Crystal record: Hf2ZrSe5Te (Cm)

The starting structure is that of HfSe2 (P-3m1), with 1/6 of the Se replaced by Te and 1/3 of the Hf replaced by Zr in one ordered arrangement.

Structure relaxed by PBE+D3(BJ) in the program VASP.

Computing times, on virtual CPUs of a shared server
Method | k-points | One run
PBE+D3(BJ) (VASP) | 8×8×4 | 3.6 min on 2 CPUs
One run is the wall time to compute the 9-atom cell from scratch, at fixed geometry with those k-points, plus any analysis of its bands, orbitals and charges, which differs between methods.

The density of states is a broadened average over interpolated bands, and can be 20% or more from the value at the Fermi level itself. The orbitals' densities at the program's own Fermi level add up to more than the PBE+D3(BJ) density of states. Two such values in three are over 10% too low, and some by half.

Property | PBE+D3(BJ)
Formation energy (eV/atom) | −1.247
Volume per atom (Å³) | 25.14
Density of states at E_F (states/eV per atom) | 0.12

It has no band gap in PBE+D3(BJ), and the states at the Fermi level are mainly Hf d, Se p and Zr d.

data_Hf2ZrSe5Te
_symmetry_space_group_name_H-M 'Cm'
_symmetry_Int_Tables_number 8
_cell_length_a 13.999
_cell_length_b 3.744
_cell_length_c 8.986
_cell_angle_alpha 90
_cell_angle_beta 106.08
_cell_angle_gamma 90
loop_
_atom_site_label
_atom_site_fract_x
_atom_site_fract_y
_atom_site_fract_z
Se1 0.3064 0 0.3599
Se2 0.3581 0 0.973
Se3 0.0232 0 0.3091
Se4 0.6387 0 0.0266
Se5 0.6928 0 0.6429
Zr1 0.6658 0 0.3324
Te1 0.9872 0 0.6825
Hf1 0.9987 0 0.0074
Hf2 0.329 0 0.6662